Crystal record: Si6SnC5 (P31m)

This crystal was derived from SiSn (P-6m2; itself made from Si by substitution) by replacing 83.3% of the Sn by C in an ordered pattern.

VASP relaxed the cell in r2SCAN, with PBE PAW potentials (C, Si, Sn_d), a 520 eV cutoff, Gaussian smearing of 0.02 eV. That geometry also served for the hybrid HSE06@PBE (GPAW). A copy was also relaxed with PBEsol (VASP) and the machine-learned potential SevenNet-l3i5.

Computing times, on virtual CPUs of a shared Intel Xeon server
Method | k-points | One run
r2SCAN (VASP) | 4×4×4 | not given
PBEsol (VASP) | 4×4×4 | not given
GLLB-SC (GPAW) | 4×4×4 | 69 s on 2 CPUs
HSE06@PBE (GPAW) | 2×2×2 | 48 s on 2 CPUs
SevenNet-l3i5 | n/a | under 1 s on 1 CPU
One run is the wall time to compute the 12-atom cell from scratch, at fixed geometry with those k-points, plus any analysis of its bands, orbitals and charges, which differs between methods.

The formation energy's elemental references include diamond-cubic C.

Band gap (eV): r2SCAN gives 0.95, HSE06@PBE gives 1.46, PBEsol gives 0.64
Formation energy (eV/atom): r2SCAN gives 0.290, PBEsol gives 0.278, SevenNet-l3i5 gives 0.274
Volume per atom (Å³): r2SCAN gives 12.67, PBEsol gives 12.55, SevenNet-l3i5 gives 12.95
Bulk modulus (GPa): PBEsol gives 157, SevenNet-l3i5 gives 114
Harmonic-mean electron mass (m_e): r2SCAN gives 0.466, PBEsol gives 0.444
Harmonic-mean hole mass (m_e): r2SCAN gives 0.47, PBEsol gives 0.60
Shear modulus (GPa): PBEsol gives 112, SevenNet-l3i5 gives 69

In r2SCAN the gap is indirect; the valence edge is mainly C p and Si p.

At 0 K, r2SCAN finds no imaginary vibration at the zone centre. In r2SCAN it is unstable against its elements.

The crystal is trigonal, P31m (No. 157), with a = 5.638 Å, c = 5.522 Å. Its sites are Si 3c (0, 0.4162, 0.704), 3c (0, 0.3444, 0.278); C 1a (0, 0, 0.235), 2b (1/3, 2/3, 0.143), 2b (1/3, 2/3, 0.852); Sn 1a (0, 0, 0.830).